Relaxed structures: Ir2AuZn3

In Ir2AuZn3, one Zn atom in 12 (next to 4 Au, 4 Ir and 6 Zn) was replaced by Mg, Al or In. All runs used one cell of 24 atoms, in which the atoms and the lattice relaxed.

Ir2AuZn3 (P4/mmm), relaxed in HSE06:
{"group": "P4/mmm", "cell": {"a": 3.098, "c": 8.917}, "sites": [["Au", "1a", 0, 0, 0], ["Ir", "2g", 0, 0, 0.3356], ["Zn", "1d", 0.5, 0.5, 0.5], ["Zn", "2h", 0.5, 0.5, 0.1832]]}

Mg substituting for Zn (next to 4 Au, 4 Ir and 6 Zn) in Ir2AuZn3 (P4/mmm), 1 in 12, relaxed in r2SCAN:
{"group": "I4mm", "cell": {"a": 6.2, "c": 17.788}, "sites": [["Au", "8c", 0.2468, 0.2468, 0.7492], ["Ir", "8c", 0.2465, 0.2465, 0.9189], ["Ir", "8c", 0.2498, 0.2498, 0.5822], ["Mg", "2a", 0, 0, 0.3394], ["Zn", "2a", 0, 0, 0.0019], ["Zn", "2a", 0, 0, 0.1599], ["Zn", "2a", 0, 0, 0.4985], ["Zn", "2a", 0, 0, 0.657], ["Zn", "2a", 0, 0, 0.8407], ["Zn", "4b", 0, 0.5, 0.0003], ["Zn", "4b", 0, 0.5, 0.1588], ["Zn", "4b", 0, 0.5, 0.3416]]}

Mg substituting for Zn (next to 4 Au, 4 Ir and 6 Zn) in Ir2AuZn3 (P4/mmm), 1 in 12, relaxed in PBEsol:
{"group": "I4mm", "cell": {"a": 6.172, "c": 17.701}, "sites": [["Au", "8c", 0.2467, 0.2467, 0.7491], ["Ir", "8c", 0.2458, 0.2458, 0.9189], ["Ir", "8c", 0.2496, 0.2496, 0.5822], ["Mg", "2a", 0, 0, 0.3391], ["Zn", "2a", 0, 0, 0.0021], ["Zn", "2a", 0, 0, 0.1605], ["Zn", "2a", 0, 0, 0.4982], ["Zn", "2a", 0, 0, 0.6578], ["Zn", "2a", 0, 0, 0.8397], ["Zn", "4b", 0, 0.5, 0.0004], ["Zn", "4b", 0, 0.5, 0.1596], ["Zn", "4b", 0, 0.5, 0.3408]]}

Mg substituting for Zn (next to 4 Au, 4 Ir and 6 Zn) in Ir2AuZn3 (P4/mmm), 1 in 12, relaxed in HSE06:
{"group": "I4mm", "cell": {"a": 6.209, "c": 17.865}, "sites": [["Au", "8c", 0.2471, 0.2471, 0.7493], ["Ir", "8c", 0.2473, 0.2473, 0.9188], ["Ir", "8c", 0.25, 0.25, 0.5822], ["Mg", "2a", 0, 0, 0.3403], ["Zn", "2a", 0, 0, 0.0015], ["Zn", "2a", 0, 0, 0.159], ["Zn", "2a", 0, 0, 0.4988], ["Zn", "2a", 0, 0, 0.6565], ["Zn", "2a", 0, 0, 0.8416], ["Zn", "4b", 0, 0.5, 0.0003], ["Zn", "4b", 0, 0.5, 0.1581], ["Zn", "4b", 0, 0.5, 0.3422]]}

Al substituting for Zn (next to 4 Au, 4 Ir and 6 Zn) in Ir2AuZn3 (P4/mmm), 1 in 12, relaxed in r2SCAN:
{"group": "I4mm", "cell": {"a": 6.181, "c": 17.793}, "sites": [["Al", "2a", 0, 0, 0.3459], ["Au", "8c", 0.2481, 0.2481, 0.25], ["Ir", "8c", 0.2483, 0.2483, 0.417], ["Ir", "8c", 0.25, 0.25, 0.582], ["Zn", "2a", 0, 0, 0.0004], ["Zn", "2a", 0, 0, 0.1584], ["Zn", "2a", 0, 0, 0.5015], ["Zn", "2a", 0, 0, 0.6591], ["Zn", "2a", 0, 0, 0.8408], ["Zn", "4b", 0, 0.5, 0.1587], ["Zn", "4b", 0, 0.5, 0.3403], ["Zn", "4b", 0, 0.5, 0.5]]}

Al substituting for Zn (next to 4 Au, 4 Ir and 6 Zn) in Ir2AuZn3 (P4/mmm), 1 in 12, relaxed in PBEsol:
{"group": "I4mm", "cell": {"a": 6.157, "c": 17.693}, "sites": [["Al", "2a", 0, 0, 0.3451], ["Au", "8c", 0.2484, 0.2484, 0.2499], ["Ir", "8c", 0.2487, 0.2487, 0.417], ["Ir", "8c", 0.2499, 0.2499, 0.5821], ["Zn", "2a", 0, 0, 0.0004], ["Zn", "2a", 0, 0, 0.1591], ["Zn", "2a", 0, 0, 0.5014], ["Zn", "2a", 0, 0, 0.6596], ["Zn", "2a", 0, 0, 0.84], ["Zn", "4b", 0, 0.5, 0], ["Zn", "4b", 0, 0.5, 0.1594], ["Zn", "4b", 0, 0.5, 0.3398]]}

Al substituting for Zn (next to 4 Au, 4 Ir and 6 Zn) in Ir2AuZn3 (P4/mmm), 1 in 12, relaxed in HSE06:
{"group": "I4mm", "cell": {"a": 6.191, "c": 17.86}, "sites": [["Al", "2a", 0, 0, 0.3471], ["Au", "8c", 0.2476, 0.2476, 0.2501], ["Ir", "8c", 0.2475, 0.2475, 0.4168], ["Ir", "8c", 0.25, 0.25, 0.0819], ["Zn", "2a", 0, 0, 0.0001], ["Zn", "2a", 0, 0, 0.1578], ["Zn", "2a", 0, 0, 0.5019], ["Zn", "2a", 0, 0, 0.6588], ["Zn", "2a", 0, 0, 0.8414], ["Zn", "4b", 0, 0.5, 0.1582], ["Zn", "4b", 0, 0.5, 0.3407], ["Zn", "4b", 0, 0.5, 0.4999]]}

In substituting for Zn (next to 4 Au, 4 Ir and 6 Zn) in Ir2AuZn3 (P4/mmm), 1 in 12, relaxed in r2SCAN:
{"group": "I4mm", "cell": {"a": 6.228, "c": 17.905}, "sites": [["Au", "8c", 0.242, 0.242, 0.7475], ["In", "2a", 0, 0, 0.338], ["Ir", "8c", 0.245, 0.245, 0.92], ["Ir", "8c", 0.2493, 0.2493, 0.0822], ["Zn", "2a", 0, 0, 0.0027], ["Zn", "2a", 0, 0, 0.1589], ["Zn", "2a", 0, 0, 0.5012], ["Zn", "2a", 0, 0, 0.6552], ["Zn", "2a", 0, 0, 0.8416], ["Zn", "4b", 0, 0.5, 0.0011], ["Zn", "4b", 0, 0.5, 0.1577], ["Zn", "4b", 0, 0.5, 0.3428]]}

In substituting for Zn (next to 4 Au, 4 Ir and 6 Zn) in Ir2AuZn3 (P4/mmm), 1 in 12, relaxed in PBEsol:
{"group": "I4mm", "cell": {"a": 6.202, "c": 17.8}, "sites": [["Au", "8c", 0.242, 0.242, 0.7476], ["In", "2a", 0, 0, 0.3378], ["Ir", "8c", 0.2445, 0.2445, 0.9199], ["Ir", "8c", 0.2494, 0.2494, 0.0823], ["Zn", "2a", 0, 0, 0.0029], ["Zn", "2a", 0, 0, 0.1597], ["Zn", "2a", 0, 0, 0.501], ["Zn", "2a", 0, 0, 0.6559], ["Zn", "2a", 0, 0, 0.8406], ["Zn", "4b", 0, 0.5, 0.0011], ["Zn", "4b", 0, 0.5, 0.1585], ["Zn", "4b", 0, 0.5, 0.3419]]}

In substituting for Zn (next to 4 Au, 4 Ir and 6 Zn) in Ir2AuZn3 (P4/mmm), 1 in 12, relaxed in HSE06:
{"group": "I4mm", "cell": {"a": 6.235, "c": 17.983}, "sites": [["Au", "8c", 0.2427, 0.2427, 0.7477], ["In", "2a", 0, 0, 0.3388], ["Ir", "8c", 0.2456, 0.2456, 0.9199], ["Ir", "8c", 0.2493, 0.2493, 0.0822], ["Zn", "2a", 0, 0, 0.0024], ["Zn", "2a", 0, 0, 0.1583], ["Zn", "2a", 0, 0, 0.5014], ["Zn", "2a", 0, 0, 0.6552], ["Zn", "2a", 0, 0, 0.8422], ["Zn", "4b", 0, 0.5, 0.0011], ["Zn", "4b", 0, 0.5, 0.1573], ["Zn", "4b", 0, 0.5, 0.3432]]}
